Monoclinic PtRuNi2Si4 from first principles

PtRuNi2Si4 was modelled from PtPdNi2Si4 (Pm; itself made from PtSi by substitution) by replacing Pd by Ru.

How was it computed?
We optimised the atoms and lattice with plane-wave PBEsol in VASP, keeping the symmetry. For comparison we relaxed it with the machine-learned potential PET-OMat-S.

Computing times, on virtual CPUs of a shared server
Method | k-points | One run
PBEsol (VASP) | 7×10×6 | 2.3 min on 2 CPUs
r2SCAN (VASP) | 7×10×6 | 6.4 min on 4 CPUs
PET-OMat-S | n/a | under 1 s on 1 CPU
One run is the wall time to compute the 8-atom cell from scratch, at fixed geometry with those k-points, plus any analysis of its bands, orbitals and charges, which differs between methods.

The density of states is a broadened average over interpolated bands, and can be 20% or more from the value at the Fermi level itself. The properties listed below are for a state with no moment on Ni.

What does the calculation predict?
Property | Method and value
Formation energy (eV/atom) | PBEsol gives −0.664, PET-OMat-S gives −0.568
Volume per atom (Å³) | PBEsol gives 12.91, PET-OMat-S gives 13.28
Bulk modulus (GPa) | PET-OMat-S gives 181
Density of states at E_F (states/eV per atom) | PBEsol gives 0.24

It has no band gap in PBEsol, and the states at the Fermi level are mainly Ni d and Ru d. Local-orbital vdW-DF2 in the program SIESTA disagrees on the formation energy, giving −0.323 eV/atom.

What is known of its stability?
At 0 K, PET-OMat-S finds no imaginary vibration in a supercell of 16 atoms.

Where are the atoms?
The crystal is monoclinic (Pm). Its primitive cell in JSON:
{"lattice_angstrom": [[5.4961, 0.0, -0.0064], [0.0, 3.1139, 0.0], [-0.0069, 0.0, 6.0325]], "species": ["Si", "Si", "Si", "Si", "Ni", "Ni", "Ru", "Pt"], "fractional": [[0.6871, 0.0, 0.079], [0.3124, 0.5, 0.9505], [0.1772, 0.0, 0.4225], [0.826, 0.5, 0.5507], [0.496, 0.5, 0.2983], [0.9943, 0.5, 0.2002], [0.0033, 0.0, 0.8138], [0.5037, 0.0, 0.685]]}